Computed properties of Fe2Ni2Tl (R-3m)

Fe2Ni2Tl was built from Fe2Co2Al (R-3m) by replacing Co by Ni, then replacing Al by Tl.

Our DFT code relaxed the cell in r2SCAN, with our DFT code's soft PAW datasets, plane waves to 500 eV, Gaussian smearing of 0.1 eV. A copy was also relaxed with the hybrid HSE06 (our DFT code) and PBEsol (our DFT code).

Computing times, on virtual CPUs of a shared AMD EPYC server
Method | k-points | One run
r2SCAN (our DFT code) | 12×12×12 | 2.5 min on 1 CPU
PBEsol (our DFT code) | 12×12×12 | 80 s on 1 CPU
TM (VASP) | 12×12×12 | not given
r2SCAN (our DFT code, second run) | 12×12×12 | 91 s on 1 CPU
HSE06 (our DFT code) | 10×10×10 | 1.7 min on 16 CPUs
HSE12s (our DFT code) | 10×10×10 | 2.1 min on 16 CPUs
PBEsol+DMFT (w2dynamics) | 14×14×14 | not given
One run is the wall time to compute the 5-atom cell from scratch, at fixed geometry with those k-points, plus any analysis of its bands, orbitals and charges, which differs between methods. DMFT's k-points and times are for primitive cells, which can have fewer atoms, and one run covers its bands and all the iterations of its loop.

A machine-learned potential finds that this structure, once disturbed, distorts and gains at least 18 meV per atom. r2SCAN tends to overstate a metal's moments. HSE06 tends to make a metal's bands too wide and its moments too large, so a GGA is often nearer to measurement. Bulk Fe2Ni2Tl was computed with parallel spins. At its relaxed geometry under PBEsol, the lower of two antiparallel starts ends about 25 meV per magnetic atom higher, and no other order was tried.

The crystal is trigonal (R-3m). Its primitive cell in fractional coordinates:
a, b, c = 5.208, 5.208, 5.208 Å; α, β, γ = 46.43°, 46.43°, 46.43°
Tl 0 0 0
Fe 0.2024 0.2024 0.2024
Fe 0.7976 0.7976 0.7976
Ni 0.4147 0.4147 0.4147
Ni 0.5853 0.5853 0.5853

At 0 K, r2SCAN finds no imaginary vibration at the zone centre, though HSE06 finds it unstable against strain. In r2SCAN it is unstable against its elements.

Property | r2SCAN | HSE06 | PBEsol
Formation energy (eV/atom) | 0.232 | 0.110 | 0.258
Spin moment per atom (μB) | 1.41 | 1.53 | 1.23
Volume per atom (Å³) | 13.55 | 14.00 | 12.98
Bulk modulus (GPa) | n/a | n/a | 158

It has no band gap in r2SCAN, and the states at the Fermi level are mainly Ni d and Fe d. It has none in HSE06 or HSE12s either. The machine-learned potential SevenNet-0 disagrees on the bulk modulus, giving 104 GPa. The hybrid HSE12s in our DFT code disagrees on the volume per atom, giving 15.31 Å³. Dynamical mean-field theory (PBEsol+DMFT in w2dynamics; U = 6.6 eV and J = 0.82 eV on Fe d; U = 8.5 eV and J = 0.93 eV on Ni d) describes the paramagnet at 600 K. Such results depend on U and J. The paramagnet is a bad metal, in which d electrons of Fe scatter too strongly to form quasiparticles, so it has no mass enhancement. It has unscreened d moments of up to 2.5 μB.